Relaxed structures: TaMoNiAl

A uniaxial stress strained TaMoNiAl along [001]. Positive strain is tensile. The atoms and the rest of the lattice relaxed, so that the only stress is the imposed one.

TaMoNiAl (F-43m), relaxed in PBEsol (VASP):
{"group": "F-43m", "cell": {"a": 6.139}, "sites": [["Al", "4b", 0, 0, 0.5], ["Mo", "4c", 0.25, 0.25, 0.25], ["Ni", "4d", 0.25, 0.25, 0.75], ["Ta", "4a", 0, 0, 0]]}

TaMoNiAl (F-43m), relaxed in SOGGA (VASP):
{"group": "F-43m", "cell": {"a": 6.126}, "sites": [["Al", "4b", 0, 0, 0.5], ["Mo", "4d", 0.25, 0.25, 0.75], ["Ni", "4c", 0.25, 0.25, 0.25], ["Ta", "4a", 0, 0, 0]]}

TaMoNiAl (F-43m), relaxed in TPSS (VASP):
{"group": "F-43m", "cell": {"a": 6.17}, "sites": [["Al", "4b", 0, 0, 0.5], ["Mo", "4d", 0.25, 0.25, 0.75], ["Ni", "4c", 0.25, 0.25, 0.25], ["Ta", "4a", 0, 0, 0]]}

TaMoNiAl (F-43m), relaxed in vdW-DF-C09 (SIESTA):
{"group": "F-43m", "cell": {"a": 6.149}, "sites": [["Al", "4b", 0, 0, 0.5], ["Mo", "4c", 0.25, 0.25, 0.25], ["Ni", "4d", 0.25, 0.25, 0.75], ["Ta", "4a", 0, 0, 0]]}

TaMoNiAl (F-43m), -0.75% uniaxial strain along [001], relaxed in r2SCAN (VASP):
{"group": "I-4m2", "cell": {"a": 4.374, "c": 6.124}, "sites": [["Al", "2b", 0, 0, 0.5], ["Mo", "2c", 0, 0.5, 0.25], ["Ni", "2d", 0, 0.5, 0.75], ["Ta", "2a", 0, 0, 0]]}

TaMoNiAl (F-43m), -0.75% uniaxial strain along [001], relaxed in PBEsol (VASP):
{"group": "I-4m2", "cell": {"a": 4.352, "c": 6.093}, "sites": [["Al", "2b", 0, 0, 0.5], ["Mo", "2d", 0, 0.5, 0.75], ["Ni", "2c", 0, 0.5, 0.25], ["Ta", "2a", 0, 0, 0]]}

TaMoNiAl (F-43m), -0.75% uniaxial strain along [001], relaxed in SOGGA (VASP):
{"group": "I-4m2", "cell": {"a": 4.343, "c": 6.08}, "sites": [["Al", "2b", 0, 0, 0.5], ["Mo", "2c", 0, 0.5, 0.25], ["Ni", "2d", 0, 0.5, 0.75], ["Ta", "2a", 0, 0, 0]]}

TaMoNiAl (F-43m), -0.75% uniaxial strain along [001], relaxed in TPSS (VASP):
{"group": "I-4m2", "cell": {"a": 4.374, "c": 6.124}, "sites": [["Al", "2b", 0, 0, 0.5], ["Mo", "2d", 0, 0.5, 0.75], ["Ni", "2c", 0, 0.5, 0.25], ["Ta", "2a", 0, 0, 0]]}

TaMoNiAl (F-43m), -0.75% uniaxial strain along [001], relaxed in vdW-DF-C09 (SIESTA):
{"group": "I-4m2", "cell": {"a": 4.359, "c": 6.103}, "sites": [["Al", "2b", 0, 0, 0.5], ["Mo", "2d", 0, 0.5, 0.75], ["Ni", "2c", 0, 0.5, 0.25], ["Ta", "2a", 0, 0, 0]]}

TaMoNiAl (F-43m), +0.75% uniaxial strain along [001], relaxed in r2SCAN (VASP):
{"group": "I-4m2", "cell": {"a": 4.353, "c": 6.217}, "sites": [["Al", "2b", 0, 0, 0.5], ["Mo", "2c", 0, 0.5, 0.25], ["Ni", "2d", 0, 0.5, 0.75], ["Ta", "2a", 0, 0, 0]]}

TaMoNiAl (F-43m), +0.75% uniaxial strain along [001], relaxed in PBEsol (VASP):
{"group": "I-4m2", "cell": {"a": 4.329, "c": 6.185}, "sites": [["Al", "2b", 0, 0, 0.5], ["Mo", "2c", 0, 0.5, 0.25], ["Ni", "2d", 0, 0.5, 0.75], ["Ta", "2a", 0, 0, 0]]}

TaMoNiAl (F-43m), +0.75% uniaxial strain along [001], relaxed in SOGGA (VASP):
{"group": "I-4m2", "cell": {"a": 4.321, "c": 6.172}, "sites": [["Al", "2b", 0, 0, 0.5], ["Mo", "2c", 0, 0.5, 0.25], ["Ni", "2d", 0, 0.5, 0.75], ["Ta", "2a", 0, 0, 0]]}

TaMoNiAl (F-43m), +0.75% uniaxial strain along [001], relaxed in TPSS (VASP):
{"group": "I-4m2", "cell": {"a": 4.352, "c": 6.216}, "sites": [["Al", "2b", 0, 0, 0.5], ["Mo", "2c", 0, 0.5, 0.25], ["Ni", "2d", 0, 0.5, 0.75], ["Ta", "2a", 0, 0, 0]]}

TaMoNiAl (F-43m), +0.75% uniaxial strain along [001], relaxed in vdW-DF-C09 (SIESTA):
{"group": "I-4m2", "cell": {"a": 4.336, "c": 6.195}, "sites": [["Al", "2b", 0, 0, 0.5], ["Mo", "2c", 0, 0.5, 0.25], ["Ni", "2d", 0, 0.5, 0.75], ["Ta", "2a", 0, 0, 0]]}

TaMoNiAl (F-43m), +1.5% uniaxial strain along [001], relaxed in r2SCAN (VASP):
{"group": "I-4m2", "cell": {"a": 4.343, "c": 6.263}, "sites": [["Al", "2b", 0, 0, 0.5], ["Mo", "2c", 0, 0.5, 0.25], ["Ni", "2d", 0, 0.5, 0.75], ["Ta", "2a", 0, 0, 0]]}

TaMoNiAl (F-43m), +1.5% uniaxial strain along [001], relaxed in PBEsol (VASP):
{"group": "I-4m2", "cell": {"a": 4.318, "c": 6.231}, "sites": [["Al", "2b", 0, 0, 0.5], ["Mo", "2c", 0, 0.5, 0.25], ["Ni", "2d", 0, 0.5, 0.75], ["Ta", "2a", 0, 0, 0]]}

TaMoNiAl (F-43m), +1.5% uniaxial strain along [001], relaxed in SOGGA (VASP):
{"group": "I-4m2", "cell": {"a": 4.309, "c": 6.218}, "sites": [["Al", "2b", 0, 0, 0.5], ["Mo", "2c", 0, 0.5, 0.25], ["Ni", "2d", 0, 0.5, 0.75], ["Ta", "2a", 0, 0, 0]]}

TaMoNiAl (F-43m), +1.5% uniaxial strain along [001], relaxed in TPSS (VASP):
{"group": "I-4m2", "cell": {"a": 4.341, "c": 6.263}, "sites": [["Al", "2b", 0, 0, 0.5], ["Mo", "2c", 0, 0.5, 0.25], ["Ni", "2d", 0, 0.5, 0.75], ["Ta", "2a", 0, 0, 0]]}

TaMoNiAl (F-43m), +1.5% uniaxial strain along [001], relaxed in vdW-DF-C09 (SIESTA):
{"group": "I-4m2", "cell": {"a": 4.323, "c": 6.241}, "sites": [["Al", "2b", 0, 0, 0.5], ["Mo", "2c", 0, 0.5, 0.25], ["Ni", "2d", 0, 0.5, 0.75], ["Ta", "2a", 0, 0, 0]]}

TaMoNiAl (F-43m), +1.5% uniaxial strain along [001], other dimensions held, relaxed in r2SCAN (VASP):
{"group": "I-4m2", "cell": {"a": 4.363, "c": 6.263}, "sites": [["Al", "2b", 0, 0, 0.5], ["Mo", "2c", 0, 0.5, 0.25], ["Ni", "2d", 0, 0.5, 0.75], ["Ta", "2a", 0, 0, 0]]}

TaMoNiAl (F-43m), +1.5% uniaxial strain along [001], other dimensions held, relaxed in PBEsol (VASP):
{"group": "I-4m2", "cell": {"a": 4.341, "c": 6.231}, "sites": [["Al", "2b", 0, 0, 0.5], ["Mo", "2c", 0, 0.5, 0.25], ["Ni", "2d", 0, 0.5, 0.75], ["Ta", "2a", 0, 0, 0]]}

TaMoNiAl (F-43m), +1.5% uniaxial strain along [001], other dimensions held, relaxed in SOGGA (VASP):
{"group": "I-4m2", "cell": {"a": 4.332, "c": 6.218}, "sites": [["Al", "2b", 0, 0, 0.5], ["Mo", "2c", 0, 0.5, 0.25], ["Ni", "2d", 0, 0.5, 0.75], ["Ta", "2a", 0, 0, 0]]}

TaMoNiAl (F-43m), +1.5% uniaxial strain along [001], other dimensions held, relaxed in TPSS (VASP):
{"group": "I-4m2", "cell": {"a": 4.363, "c": 6.263}, "sites": [["Al", "2b", 0, 0, 0.5], ["Mo", "2c", 0, 0.5, 0.25], ["Ni", "2d", 0, 0.5, 0.75], ["Ta", "2a", 0, 0, 0]]}

TaMoNiAl (F-43m), +1.5% uniaxial strain along [001], other dimensions held, relaxed in vdW-DF-C09 (SIESTA):
{"group": "I-4m2", "cell": {"a": 4.348, "c": 6.241}, "sites": [["Al", "2b", 0, 0, 0.5], ["Mo", "2c", 0, 0.5, 0.25], ["Ni", "2d", 0, 0.5, 0.75], ["Ta", "2a", 0, 0, 0]]}
